Relaxed structures: IrCu2Al3

Biaxial strain was applied to IrCu2Al3 in the (001) plane. Positive strain is tensile. The atoms and the rest of the lattice relaxed, so that the only stress is the imposed one.

IrCu2Al3 (Cmmm), relaxed in r2SCAN (VASP):
{"group": "Cmmm", "cell": {"a": 4.199, "b": 12.552, "c": 2.98}, "sites": [["Al", "2d", 0, 0, 0.5], ["Al", "4j", 0, 0.3306, 0.5], ["Cu", "4i", 0, 0.166, 0], ["Ir", "2b", 0, 0.5, 0]]}

IrCu2Al3 (Cmmm), relaxed in LDA (SIESTA):
{"group": "Cmmm", "cell": {"a": 4.161, "b": 12.419, "c": 2.957}, "sites": [["Al", "2d", 0, 0, 0.5], ["Al", "4j", 0, 0.3297, 0.5], ["Cu", "4i", 0, 0.165, 0], ["Ir", "2b", 0, 0.5, 0]]}

IrCu2Al3 (Cmmm), +1.2% biaxial strain in the (001) plane, relaxed in r2SCAN (VASP):
{"group": "Cmmm", "cell": {"a": 4.249, "b": 12.705, "c": 2.938}, "sites": [["Al", "2d", 0, 0, 0.5], ["Al", "4j", 0, 0.3309, 0.5], ["Cu", "4i", 0, 0.1661, 0], ["Ir", "2b", 0, 0.5, 0]]}

IrCu2Al3 (Cmmm), +1.2% biaxial strain in the (001) plane, relaxed in PBEsol (VASP):
{"group": "Cmmm", "cell": {"a": 4.249, "b": 12.688, "c": 2.933}, "sites": [["Al", "2d", 0, 0, 0.5], ["Al", "4j", 0, 0.3306, 0.5], ["Cu", "4i", 0, 0.1656, 0], ["Ir", "2b", 0, 0.5, 0]]}

IrCu2Al3 (Cmmm), +1.2% biaxial strain in the (001) plane, relaxed in LDA (SIESTA):
{"group": "Cmmm", "cell": {"a": 4.212, "b": 12.572, "c": 2.909}, "sites": [["Al", "2d", 0, 0, 0.5], ["Al", "4j", 0, 0.33, 0.5], ["Cu", "4i", 0, 0.1652, 0], ["Ir", "2b", 0, 0.5, 0]]}

IrCu2Al3 (Cmmm), +2.4% biaxial strain in the (001) plane, relaxed in r2SCAN (VASP):
{"group": "Cmmm", "cell": {"a": 4.3, "b": 12.855, "c": 2.903}, "sites": [["Al", "2d", 0, 0, 0.5], ["Al", "4j", 0, 0.3314, 0.5], ["Cu", "4i", 0, 0.1665, 0], ["Ir", "2b", 0, 0.5, 0]]}

IrCu2Al3 (Cmmm), +2.4% biaxial strain in the (001) plane, relaxed in PBEsol (VASP):
{"group": "Cmmm", "cell": {"a": 4.3, "b": 12.838, "c": 2.897}, "sites": [["Al", "2d", 0, 0, 0.5], ["Al", "4j", 0, 0.3311, 0.5], ["Cu", "4i", 0, 0.166, 0], ["Ir", "2b", 0, 0.5, 0]]}

IrCu2Al3 (Cmmm), +2.4% biaxial strain in the (001) plane, relaxed in LDA (SIESTA):
{"group": "Cmmm", "cell": {"a": 4.262, "b": 12.721, "c": 2.872}, "sites": [["Al", "2d", 0, 0, 0.5], ["Al", "4j", 0, 0.3304, 0.5], ["Cu", "4i", 0, 0.1656, 0], ["Ir", "2b", 0, 0.5, 0]]}

IrCu2Al3 (Cmmm), +3.6% biaxial strain in the (001) plane, relaxed in r2SCAN (VASP):
{"group": "Cmmm", "cell": {"a": 4.35, "b": 13.006, "c": 2.874}, "sites": [["Al", "2d", 0, 0, 0.5], ["Al", "4j", 0, 0.3321, 0.5], ["Cu", "4i", 0, 0.1673, 0], ["Ir", "2b", 0, 0.5, 0]]}

IrCu2Al3 (Cmmm), +3.6% biaxial strain in the (001) plane, relaxed in PBEsol (VASP):
{"group": "Cmmm", "cell": {"a": 4.35, "b": 12.989, "c": 2.867}, "sites": [["Al", "2d", 0, 0, 0.5], ["Al", "4j", 0, 0.3319, 0.5], ["Cu", "4i", 0, 0.1669, 0], ["Ir", "2b", 0, 0.5, 0]]}

IrCu2Al3 (Cmmm), +3.6% biaxial strain in the (001) plane, relaxed in LDA (SIESTA):
{"group": "Cmmm", "cell": {"a": 4.312, "b": 12.87, "c": 2.843}, "sites": [["Al", "2d", 0, 0, 0.5], ["Al", "4j", 0, 0.3311, 0.5], ["Cu", "4i", 0, 0.1663, 0], ["Ir", "2b", 0, 0.5, 0]]}

IrCu2Al3 (Cmmm), +3.6% biaxial strain in the (001) plane, other dimensions held, relaxed in r2SCAN (VASP):
{"group": "Cmmm", "cell": {"a": 4.35, "b": 13.006, "c": 2.979}, "sites": [["Al", "2d", 0, 0, 0.5], ["Al", "4j", 0, 0.3327, 0.5], ["Cu", "4i", 0, 0.1674, 0], ["Ir", "2b", 0, 0.5, 0]]}

IrCu2Al3 (Cmmm), +3.6% biaxial strain in the (001) plane, other dimensions held, relaxed in PBEsol (VASP):
{"group": "Cmmm", "cell": {"a": 4.35, "b": 12.989, "c": 2.979}, "sites": [["Al", "2d", 0, 0, 0.5], ["Al", "4j", 0, 0.3323, 0.5], ["Cu", "4i", 0, 0.1667, 0], ["Ir", "2b", 0, 0.5, 0]]}

IrCu2Al3 (Cmmm), +3.6% biaxial strain in the (001) plane, other dimensions held, relaxed in LDA (SIESTA):
{"group": "Cmmm", "cell": {"a": 4.312, "b": 12.87, "c": 2.956}, "sites": [["Al", "2d", 0, 0, 0.5], ["Al", "4j", 0, 0.3315, 0.5], ["Cu", "4i", 0, 0.1662, 0], ["Ir", "2b", 0, 0.5, 0]]}
